Relaxed structures: In2Ga3As5

Biaxial strain was applied to In2Ga3As5 in the (0001) plane. Positive strain is tensile. Indices refer to the conventional cell of the ordered crystal (R3m). On the cubic axes of the simpler crystal in which Ga and In aren't told apart, (0001) is of the type {111}. The atoms and the rest of the lattice relaxed, so that the only stress is the imposed one.

In2Ga3As5 (R3m), -0.75% biaxial strain in the (0001) plane, relaxed in PBEsol:
{"group": "R3m", "cell": {"a": 4.092, "c": 50.852}, "sites": [["As", "3a", 0, 0, 0.1519], ["As", "3a", 0, 0, 0.3501], ["As", "3a", 0, 0, 0.5486], ["As", "3a", 0, 0, 0.7471], ["As", "3a", 0, 0, 0.9535], ["Ga", "3a", 0, 0, 0.0015], ["Ga", "3a", 0, 0, 0.2], ["Ga", "3a", 0, 0, 0.3984], ["In", "3a", 0, 0, 0.6003], ["In", "3a", 0, 0, 0.7988]]}

In2Ga3As5 (R3m), +0.75% biaxial strain in the (0001) plane, relaxed in PBEsol:
{"group": "R3m", "cell": {"a": 4.154, "c": 50.453}, "sites": [["As", "3a", 0, 0, 0.1517], ["As", "3a", 0, 0, 0.3499], ["As", "3a", 0, 0, 0.5484], ["As", "3a", 0, 0, 0.7469], ["As", "3a", 0, 0, 0.9531], ["Ga", "3a", 0, 0, 0.0016], ["Ga", "3a", 0, 0, 0.2001], ["Ga", "3a", 0, 0, 0.3986], ["In", "3a", 0, 0, 0.6006], ["In", "3a", 0, 0, 0.7991]]}

In2Ga3As5 (R3m), +1.5% biaxial strain in the (0001) plane, relaxed in PBEsol:
{"group": "R3m", "cell": {"a": 4.185, "c": 50.253}, "sites": [["As", "3a", 0, 0, 0.047], ["As", "3a", 0, 0, 0.2531], ["As", "3a", 0, 0, 0.4517], ["As", "3a", 0, 0, 0.6502], ["As", "3a", 0, 0, 0.8485], ["Ga", "3a", 0, 0, 0.6013], ["Ga", "3a", 0, 0, 0.7998], ["Ga", "3a", 0, 0, 0.9983], ["In", "3a", 0, 0, 0.2007], ["In", "3a", 0, 0, 0.3993]]}

In2Ga3As5 (R3m), +1.5% biaxial strain in the (0001) plane, other dimensions held, relaxed in PBEsol:
{"group": "R3m", "cell": {"a": 4.185, "c": 50.65}, "sites": [["As", "3a", 0, 0, 0.047], ["As", "3a", 0, 0, 0.253], ["As", "3a", 0, 0, 0.4516], ["As", "3a", 0, 0, 0.6501], ["As", "3a", 0, 0, 0.8484], ["Ga", "3a", 0, 0, 0.6014], ["Ga", "3a", 0, 0, 0.7999], ["Ga", "3a", 0, 0, 0.9984], ["In", "3a", 0, 0, 0.2008], ["In", "3a", 0, 0, 0.3993]]}
